Relaxed structures: NaRhF6

The amount of O in NaRhF6 was varied, by putting it in place of one F atom in cells of 32 and 8 atoms. In each cell the atoms and the lattice relaxed.

O substituting for F in NaRhF6 (Fm-3m), 4.17% O, spin-polarized, relaxed in r2SCAN (doubtful):
{"group": "P4mm", "cell": {"a": 8.245, "c": 8.296}, "sites": [["F", "1a", 0, 0, 0.2783], ["F", "1a", 0, 0, 0.731], ["F", "1b", 0.5, 0.5, 0.708], ["F", "2c", 0, 0.5, 0.2279], ["F", "2c", 0, 0.5, 0.7838], ["F", "4e", 0, 0.2255, 0.5047], ["F", "4e", 0, 0.2729, 0.0058], ["F", "4f", 0.2272, 0.5, 0.0063], ["F", "4f", 0.2729, 0.5, 0.4862], ["Na", "1a", 0, 0, 0.0046], ["Na", "1b", 0.5, 0.5, 0.9696], ["Na", "2c", 0, 0.5, 0.5064], ["O", "1b", 0.5, 0.5, 0.2659], ["Rh", "1a", 0, 0, 0.5046], ["Rh", "1b", 0.5, 0.5, 0.4774], ["Rh", "2c", 0, 0.5, 0.0061]]}

O substituting for F in NaRhF6 (Fm-3m), 4.17% O, spin-polarized, relaxed in PBEsol (doubtful):
{"group": "P4mm", "cell": {"a": 8.32, "c": 8.349}, "sites": [["F", "1a", 0, 0, 0.2809], ["F", "1a", 0, 0, 0.7276], ["F", "1b", 0.5, 0.5, 0.7115], ["F", "2c", 0, 0.5, 0.2267], ["F", "2c", 0, 0.5, 0.7808], ["F", "4e", 0, 0.2239, 0.5043], ["F", "4e", 0, 0.2758, 0.0038], ["F", "4f", 0.2239, 0.5, 0.0042], ["F", "4f", 0.2748, 0.5, 0.4908], ["Na", "1a", 0, 0, 0.0042], ["Na", "1b", 0.5, 0.5, 0.9743], ["Na", "2c", 0, 0.5, 0.504], ["O", "1b", 0.5, 0.5, 0.2718], ["Rh", "1a", 0, 0, 0.5043], ["Rh", "1b", 0.5, 0.5, 0.482], ["Rh", "2c", 0, 0.5, 0.0039]]}

O substituting for F in NaRhF6 (Fm-3m), 16.7% O, spin-polarized, relaxed in r2SCAN:
8
Lattice="0 4.123 4.123 4.1964 0 4.123 4.1964 4.123 0" pbc="T T T"
F 4.228 4.123 2.253
F 4.228 2.253 4.123
O 2.393 4.123 4.123
Rh 4.151 4.123 4.123
F 6.063 4.123 4.123
Na 8.248 4.123 4.123
F 4.228 5.993 4.123
F 4.228 4.123 5.993

O substituting for F in NaRhF6 (Fm-3m), 16.7% O, spin-polarized, relaxed in PBEsol:
8
Lattice="0 4.162 4.162 4.2078 0 4.162 4.2078 4.162 0" pbc="T T T"
F 4.238 4.162 2.292
F 4.238 2.292 4.162
O 2.406 4.162 4.162
Rh 4.159 4.162 4.162
F 6.07 4.162 4.162
Na 8.281 4.162 4.162
F 4.238 6.032 4.162
F 4.238 4.162 6.032

O substituting for F in NaRhF6 (Fm-3m), 16.7% O, spin-polarized, relaxed in HSE06:
8
Lattice="0 4.1169 4.1169 4.4219 0 4.1169 4.4219 4.1169 0" pbc="T T T"
F 4.477 4.117 2.257
F 4.477 2.257 4.117
O 2.659 4.117 4.117
Rh 4.411 4.117 4.117
F 6.317 4.117 4.117
Na 8.503 4.117 4.117
F 4.477 5.977 4.117
F 4.477 4.117 5.977
